RbGeF2Cl (P21/m)

The starting structure is a calculated one, made by putting other elements into a structure from the Materials Project or the Crystallography Open Database and relaxing it with the learned potential PET-OMat.

How was it computed?
We optimised the atoms and lattice with plane-wave HSE06 in our DFT code, keeping the symmetry. For comparison we relaxed it with r2SCAN (our DFT code) and the machine-learned potential PET-MAD-S 1.6.

Computing times, on virtual CPUs of a shared AMD EPYC server
Method | k-points | One run
HSE06 (our DFT code) | 5×4×4 | 81 s on 2 CPUs
HSE06 (VASP) | 3×3×3 | not given
r2SCAN (our DFT code) | 5×4×4 | 67 s on 1 CPU
r2SCAN (our DFT code, second run) | 5×4×4 | 53 s on 1 CPU
HISS (our DFT code) | 3×3×3 | 75 s on 1 CPU
PET-MAD-S 1.6 | n/a | under 1 s on 1 CPU
One run is the wall time to compute the 10-atom cell from scratch, at fixed geometry with those k-points, plus any analysis of its bands, orbitals and charges, which differs between methods. Semilocal runs correct the energies, forces and stresses of HSE06 (VASP) and HISS (our DFT code) for a coarse k-mesh, and a single run's time leaves them out.

What does the calculation predict?
Property | Method and value
Band gap (eV) | HSE06 gives 4.82, r2SCAN gives 4.10
Formation energy (eV/atom) | HSE06 gives −2.156, r2SCAN gives −2.256, PET-MAD-S 1.6 gives −2.268
Volume per atom (Å³) | HSE06 gives 25.67, r2SCAN gives 24.01, PET-MAD-S 1.6 gives 24.14
Bulk modulus (GPa) | PET-MAD-S 1.6 gives 12
Shear modulus (GPa) | PET-MAD-S 1.6 gives 6
Debye temperature from elasticity (K) | PET-MAD-S 1.6 gives 157

In HSE06 the gap is nearly direct.

What is known of its stability?
At 0 K, PBEsol in our DFT code finds no imaginary vibration at the zone centre.

Where are the atoms?
The crystal is monoclinic (P21/m). Its primitive cell in extended XYZ format, in Å:
10
Lattice="5.6875 0 -0.053 0 6.2479 0 -2.1628 0 7.2448" pbc="T T T"
F 0.091 0.255 4.93
F 3.434 5.993 2.262
F 3.434 3.379 2.262
F 0.091 2.869 4.93
Cl 2.659 1.562 6.04
Cl 0.866 4.686 1.152
Ge 0.279 1.562 6.194
Ge 3.245 4.686 0.998
Rb 0.053 1.562 2.317
Rb 3.471 4.686 4.874